Relaxed structures: LaCuO3

In LaCuO3, one La atom in 8 was replaced by Na or W. All runs used one cell of 40 atoms, in which the atoms and the lattice relaxed.

LaCuO3 (R-3c), relaxed in HSE03:
{"group": "R-3c", "cell": {"a": 5.493, "c": 13.139}, "sites": [["Cu", "6b", 0, 0, 0], ["La", "6a", 0, 0, 0.25], ["O", "18e", 0, 0.447, 0.75]]}

Na substituting for La in LaCuO3 (R-3c), 1 in 8, relaxed in r2SCAN:
{"group": "R32", "cell": {"a": 10.899, "c": 13.169}, "sites": [["Cu", "6c", 0, 0, 0.248], ["Cu", "18f", 0.0028, 0.5009, 0.7495], ["La", "3b", 0, 0, 0.5], ["La", "9d", 0, 0.5027, 0], ["La", "9e", 0, 0.4996, 0.5], ["Na", "3a", 0, 0, 0], ["O", "9d", 0, 0.2748, 0], ["O", "9d", 0, 0.7635, 0], ["O", "9e", 0, 0.2291, 0.5], ["O", "9e", 0, 0.731, 0.5], ["O", "18f", 0.0649, 0.8987, 0.6659], ["O", "18f", 0.0654, 0.1728, 0.1729]]}

Na substituting for La in LaCuO3 (R-3c), 1 in 8, relaxed in PBEsol:
{"group": "R32", "cell": {"a": 10.875, "c": 13.054}, "sites": [["Cu", "6c", 0, 0, 0.2479], ["Cu", "18f", 0.0028, 0.5007, 0.7495], ["La", "3b", 0, 0, 0.5], ["La", "9d", 0, 0.5031, 0], ["La", "9e", 0, 0.4996, 0.5], ["Na", "3a", 0, 0, 0], ["O", "9d", 0, 0.2774, 0], ["O", "9d", 0, 0.7658, 0], ["O", "9e", 0, 0.2261, 0.5], ["O", "9e", 0, 0.7282, 0.5], ["O", "18f", 0.0625, 0.8964, 0.6658], ["O", "18f", 0.0627, 0.1739, 0.1739]]}

Na substituting for La in LaCuO3 (R-3c), 1 in 8, relaxed in HSE06:
{"group": "R32", "cell": {"a": 10.889, "c": 13.138}, "sites": [["Cu", "6c", 0, 0, 0.2486], ["Cu", "18f", 0.0023, 0.5007, 0.7496], ["La", "3b", 0, 0, 0.5], ["La", "9d", 0, 0.5028, 0], ["La", "9e", 0, 0.4994, 0.5], ["Na", "3a", 0, 0, 0], ["O", "9d", 0, 0.2757, 0], ["O", "9d", 0, 0.7642, 0], ["O", "9e", 0, 0.2277, 0.5], ["O", "9e", 0, 0.7293, 0.5], ["O", "18f", 0.0633, 0.8971, 0.6659], ["O", "18f", 0.0643, 0.173, 0.1731]]}

Na substituting for La in LaCuO3 (R-3c), 1 in 8, relaxed in HSE03:
{"group": "R32", "cell": {"a": 10.9, "c": 13.141}, "sites": [["Cu", "6c", 0, 0, 0.2486], ["Cu", "18f", 0.0024, 0.5007, 0.7497], ["La", "3b", 0, 0, 0.5], ["La", "9d", 0, 0.5028, 0], ["La", "9e", 0, 0.4994, 0.5], ["Na", "3a", 0, 0, 0], ["O", "9d", 0, 0.2761, 0], ["O", "9d", 0, 0.7646, 0], ["O", "9e", 0, 0.2272, 0.5], ["O", "9e", 0, 0.7289, 0.5], ["O", "18f", 0.0629, 0.8968, 0.6659], ["O", "18f", 0.0639, 0.1732, 0.1732]]}

W substituting for La in LaCuO3 (R-3c), 1 in 8, relaxed in r2SCAN:
40
Lattice="-5.4586 -3.1412 4.4406 -5.5146 3.1745 -4.486 0.0009 -6.3572 -4.4945" pbc="T T T"
O -5.218 -1.836 -7.506
W -6.079 -2.976 -5.892
O -6.591 -4.852 -5.59
O -4.406 -3.259 -5.493
O -4.099 -0.524 -5.273
Cu -10.919 -6.333 -4.487
Cu -5.442 -6.312 -4.499
Cu -8.236 -1.555 -4.497
O -6.59 -2.637 -4.021
La -2.832 -4.619 -3.571
La -8.208 -4.66 -3.512
O -4.098 1.976 -3.503
O -7.021 -6.75 -3.337
La -5.353 -0.078 -3.25
O -7.793 -0.026 -3.323
O -1.369 -6.756 -3.18
O -5.126 -4.879 -3.206
O -9.478 -2.32 -3.204
O -3.905 -2.225 -3.058
Cu -10.92 -3.182 -2.26
Cu -5.443 -3.179 -2.286
Cu -8.236 1.591 -2.272
O -7.02 -4.131 -1.484
O -1.37 -4.277 -1.425
La -5.436 -6.242 -1.275
O -2.958 -6.273 -1.231
O -5.84 -1.508 -1.225
O -0.321 -1.549 -1.168
O -3.904 0.457 -1.16
O -6.807 -8.246 -1.069
O -9.477 0.626 -1.119
La -8.239 -1.641 -1.04
La -2.744 -1.642 -1.039
O -4.166 -3.785 -0.844
Cu -8.205 -4.696 -0.036
O -6.806 -5.767 0.686
O -4.165 -1.114 1.048
O -7.741 -3.171 1.123
La -5.394 -3.24 1.221
Cu -8.205 -1.57 2.174

W substituting for La in LaCuO3 (R-3c), 1 in 8, relaxed in PBEsol:
40
Lattice="-5.431 -3.138 4.4362 -5.4447 3.1463 -4.4477 0.0003 -6.3321 -4.4776" pbc="T T T"
Cu -5.405 -3.191 -8.882
O -5.155 -1.855 -7.439
Cu -5.406 -0.049 -6.66
W -6.007 -2.979 -5.85
O -6.501 -4.863 -5.549
O -4.325 -3.274 -5.434
O -4.079 -0.525 -5.246
Cu -5.398 -6.298 -4.469
Cu -8.147 -1.566 -4.444
O -6.5 -2.636 -3.973
La -2.798 -4.593 -3.568
La -8.133 -4.647 -3.492
O -4.078 1.965 -3.484
O -6.974 -6.729 -3.302
O -7.695 -0.034 -3.299
O -1.391 -6.724 -3.167
O -5.079 -4.871 -3.176
O -9.371 -2.324 -3.154
La -5.276 -0.1 -3.206
O -3.847 -2.226 -3.02
Cu -5.398 -3.176 -2.262
Cu -8.147 1.556 -2.236
O -6.974 -4.135 -1.466
O -1.392 -4.262 -1.425
La -5.392 -6.22 -1.268
O -2.924 -6.266 -1.204
O -5.793 -1.516 -1.204
O -0.331 -1.535 -1.176
O -3.848 0.433 -1.139
O -9.371 0.591 -1.091
O -6.729 -8.223 -1.042
La -8.175 -1.657 -1.004
La -2.73 -1.666 -0.992
O -4.162 -3.776 -0.818
Cu -8.146 -4.699 -0.018
O -6.728 -5.765 0.697
O -7.707 -3.155 1.114
O -4.161 -1.129 1.056
La -5.37 -3.244 1.238
Cu -8.146 -1.574 2.191
